Cubic Os2CoGe from first principles

This crystal was built from Fe2CoGe (F-43m) by replacing Fe by Os.

How was it computed?
GPAW relaxed the cell in PBEsol, with GPAW's PBE PAW data sets, plane waves to 650 eV, Gaussian smearing of 0.1 eV. That geometry also served for TASK (VASP). A copy was also relaxed with the machine-learned potential SevenNet-0 and r2SCAN (VASP).

Computing times, on virtual CPUs of a shared Intel Xeon server
Method | k-points | One run
PBEsol (GPAW) | 11×11×11 | 1.9 min on 4 CPUs
r2SCAN (VASP) | 11×11×11 | not given
TASK (VASP) | 11×11×11 | not given
RPA@PBEsol (VASP) | n/a | not given
SevenNet-0 | n/a | under 1 s on 1 CPU
PBEsol+DMFT (w2dynamics) | 18×18×18 | not given
One run is the wall time to compute the 4-atom cell from scratch, at fixed geometry with those k-points, plus any analysis of its bands, orbitals and charges, which differs between methods. The RPA's time for a cell covers about twenty starts of its program, on the primitive cell and several k-meshes, which count as one run. DMFT's k-points and times are for primitive cells, which can have fewer atoms, and one run covers its bands and all the iterations of its loop.

A machine-learned potential finds that this structure, once disturbed, distorts and gains at least 214 meV per atom. The Fermi velocity is from interpolated bands, which at times puts it 10 to 20% too low. TASK is a meta-GGA for band gaps, whose exchange depends strongly on the kinetic energy density, with LDA correlation. The density of states is a broadened average over interpolated bands, and can be 20% or more from the value at the Fermi level itself. The spins were started parallel, and another order may lie lower.

Where are the atoms?
{"space_group": "F-43m (No. 216)", "abc_angstrom": [5.981, 5.981, 5.981], "angles": [90, 90, 90], "sites": [["Os", "4a", 0, 0, 0], ["Os", "4c", 0.25, 0.25, 0.25], ["Co", "4b", 0, 0, 0.5], ["Ge", "4d", 0.25, 0.25, 0.75]]}

What is known of its stability?
At 0 K, SevenNet-0 finds it unstable, with imaginary vibration at the zone centre (down to 103i cm⁻¹). In PBEsol it is unstable against its elements. The RPA's numerical error is about 5 meV per atom in a crystal with a clear gap and 15 in one without (40 in a magnetic metal), or at times three times that, so it doesn't resolve smaller differences. Its formation energies count from magnetic elements whose own energies can be 0.1 to 0.2 eV per atom off. In RPA@PBEsol (VASP), at the PBEsol geometry and so with some strain energy, this crystal's formation energy from the elements is 0.472 eV/atom.

What does the calculation predict?
Formation energy (eV/atom): PBEsol gives 0.453, SevenNet-0 gives 0.270
Spin moment per atom (μB): PBEsol gives 0.44, r2SCAN gives 0.88, TASK gives 0.92
Volume per atom (Å³): PBEsol gives 13.37, SevenNet-0 gives 13.59
Density of states at E_F (states/eV per atom): PBEsol gives 1.31, r2SCAN gives 0.75, TASK gives 0.64
Mean Fermi velocity (10⁵ m/s): PBEsol gives 2.4, r2SCAN gives 3.7, TASK gives 4.0

It has no band gap in PBEsol, and the states at the Fermi level are mainly Os d and Co d. Dynamical mean-field theory (PBEsol+DMFT in w2dynamics; U = 7.3 eV and J = 0.88 eV on Co d) describes the paramagnet at 600 K. Such results depend on U and J. The paramagnet is a metal whose quasiparticles are damped, so its mass enhancement is rough. It has a mass enhancement of 2.2 and unscreened d moments of up to 1.0 μB.